Relaxed structures: PbPdO2

In PbPdO2, every Pb atom was replaced by Ge, Sr or Ba. Each began in the structure of PbPdO2, and the atoms and the lattice relaxed within its symmetry.

GePdO2 (Imma), unstable to distortion according to a learned potential, relaxed in r2SCAN (VASP):
{"group": "Imma", "cell": {"a": 5.14, "b": 9.378, "c": 4.405}, "sites": [["Ge", "4e", 0, 0.25, 0.0084], ["O", "8g", 0.25, 0.1177, 0.25], ["Pd", "4b", 0, 0, 0.5]]}

SrPdO2 (P4/mmm), unstable to distortion according to a learned potential, relaxed in PBE (GPAW):
{"group": "P4/mmm", "cell": {"a": 4.101, "c": 3.477}, "sites": [["O", "2f", 0, 0.5, 0], ["Pd", "1c", 0.5, 0.5, 0], ["Sr", "1b", 0, 0, 0.5]]}

SrPdO2 (P4/mmm), unstable to distortion according to a learned potential, relaxed in r2SCAN (VASP):
{"group": "P4/mmm", "cell": {"a": 4.062, "c": 3.434}, "sites": [["O", "2f", 0, 0.5, 0], ["Pd", "1c", 0.5, 0.5, 0], ["Sr", "1b", 0, 0, 0.5]]}

BaPdO2 (P4/mmm), relaxed in PBE (GPAW) (doubtful):
{"group": "P4/mmm", "cell": {"a": 4.152, "c": 3.824}, "sites": [["Ba", "1b", 0, 0, 0.5], ["O", "2f", 0, 0.5, 0], ["Pd", "1c", 0.5, 0.5, 0]]}

BaPdO2 (P4/mmm), relaxed in r2SCAN (VASP):
{"group": "P4/mmm", "cell": {"a": 4.107, "c": 3.771}, "sites": [["Ba", "1b", 0, 0, 0.5], ["O", "2f", 0, 0.5, 0], ["Pd", "1c", 0.5, 0.5, 0]]}

BaPdO2 (Imma), held on the lattice of PbPdO2, relaxed in PBE (GPAW) (doubtful):
{"group": "Imma", "cell": {"a": 5.514, "b": 9.588, "c": 4.772}, "sites": [["Ba", "4e", 0, 0.25, 0.9621], ["O", "8g", 0.25, 0.0889, 0.25], ["Pd", "4b", 0, 0, 0.5]]}

BaPdO2 (Imma), held on the lattice of PbPdO2, relaxed in r2SCAN (VASP):
{"group": "Imma", "cell": {"a": 5.465, "b": 9.446, "c": 4.701}, "sites": [["Ba", "4e", 0, 0.25, 0.9588], ["O", "8g", 0.25, 0.0895, 0.25], ["Pd", "4b", 0, 0, 0.5]]}
